Relaxed structures: AlF3

In AlF3, every Al atom was replaced by Sc, Ga or In. Each began in the structure of AlF3, and the atoms and the lattice relaxed within its symmetry.

ScF3 (R-3c), relaxed in PBEsol (VASP):
{"group": "R-3c", "cell": {"a": 5.685, "c": 13.958}, "sites": [["F", "18e", 0, 0.4832, 0.75], ["Sc", "6b", 0, 0, 0]]}
